Relaxed structures: YTaO4

Biaxial strain was applied to YTaO4 in the (001) plane. Positive strain is tensile. Indices refer to the conventional cell of the ordered crystal (P2/c). The atoms and the rest of the lattice relaxed, so that the only stress is the imposed one.

YTaO4 (P2/c), -2.4% biaxial strain in the (001) plane, relaxed in PBEsol (VASP):
{"group": "P2/c", "cell": {"a": 4.982, "b": 5.292, "c": 5.37, "beta": 96.19}, "sites": [["O", "4g", 0.2521, 0.0712, 0.5933], ["O", "4g", 0.2611, 0.4439, 0.9813], ["Ta", "2f", 0.5, 0.3005, 0.75], ["Y", "2e", 0, 0.2362, 0.25]]}

YTaO4 (P2/c), -3.6% biaxial strain in the (001) plane, relaxed in PBEsol (VASP):
{"group": "P2/c", "cell": {"a": 4.921, "b": 5.226, "c": 5.414, "beta": 95.74}, "sites": [["O", "4g", 0.2535, 0.0668, 0.5895], ["O", "4g", 0.2586, 0.4458, 0.9763], ["Ta", "2f", 0.5, 0.297, 0.75], ["Y", "2e", 0, 0.2372, 0.25]]}

YTaO4 (P2/c), -3.6% biaxial strain in the (001) plane, other dimensions held, relaxed in PBEsol (VASP):
{"group": "P2/c", "cell": {"a": 4.921, "b": 5.226, "c": 5.284, "beta": 96.49}, "sites": [["O", "4g", 0.2539, 0.0647, 0.5877], ["O", "4g", 0.2592, 0.4451, 0.9803], ["Ta", "2f", 0.5, 0.2977, 0.75], ["Y", "2e", 0, 0.2373, 0.25]]}
